Relaxed structures: LaRuC2

In LaRuC2, every Ru atom was replaced by Mn, Co or Ir. Each began in the structure of LaRuC2, and the atoms and the lattice relaxed within its symmetry.

LaMnC2 (P41), spin-polarized, relaxed in PBEsol (VASP):
{"group": "P4_1", "cell": {"a": 3.874, "c": 14.683}, "sites": [["C", "4a", 0.1311, 0.6356, 0.1405], ["C", "4a", 0.3437, 0.6407, 0.2183], ["La", "4a", 0.1347, 0.8627, 0.7511], ["Mn", "4a", 0.3637, 0.6328, 0.3503]]}

LaCoC2 (P41), relaxed in r2SCAN (VASP):
{"group": "P4_1", "cell": {"a": 3.861, "c": 14.478}, "sites": [["C", "4a", 0.151, 0.6459, 0.1399], ["C", "4a", 0.3433, 0.3603, 0.4658], ["Co", "4a", 0.349, 0.3592, 0.6005], ["La", "4a", 0.1461, 0.8531, 0.754]]}

LaCoC2 (P41), relaxed in PBEsol (VASP):
{"group": "P4_1", "cell": {"a": 3.82, "c": 14.377}, "sites": [["C", "4a", 0.1474, 0.6433, 0.1397], ["C", "4a", 0.3461, 0.362, 0.4663], ["Co", "4a", 0.3508, 0.3637, 0.6005], ["La", "4a", 0.1423, 0.8561, 0.7538]]}

LaIrC2 (P41), relaxed in PBEsol (VASP):
{"group": "P4_1", "cell": {"a": 3.957, "c": 15.193}, "sites": [["C", "4a", 0.1496, 0.6546, 0.1413], ["C", "4a", 0.3324, 0.3525, 0.4653], ["Ir", "4a", 0.3457, 0.3532, 0.5995], ["La", "4a", 0.1466, 0.1483, 0.0042]]}

LaCoC2 (P41), held on the lattice of LaRuC2, relaxed in r2SCAN (VASP):
{"group": "P4_1", "cell": {"a": 3.972, "c": 15.228}, "sites": [["C", "4a", 0.1554, 0.6473, 0.141], ["C", "4a", 0.344, 0.3561, 0.4641], ["Co", "4a", 0.3487, 0.3556, 0.6001], ["La", "4a", 0.1442, 0.1498, 0.005]]}

LaCoC2 (P41), held on the lattice of LaRuC2, relaxed in PBEsol (VASP):
{"group": "P4_1", "cell": {"a": 3.927, "c": 15.146}, "sites": [["C", "4a", 0.1514, 0.6445, 0.141], ["C", "4a", 0.3471, 0.3571, 0.4647], ["Co", "4a", 0.3498, 0.3596, 0.5997], ["La", "4a", 0.1418, 0.1463, 0.0048]]}
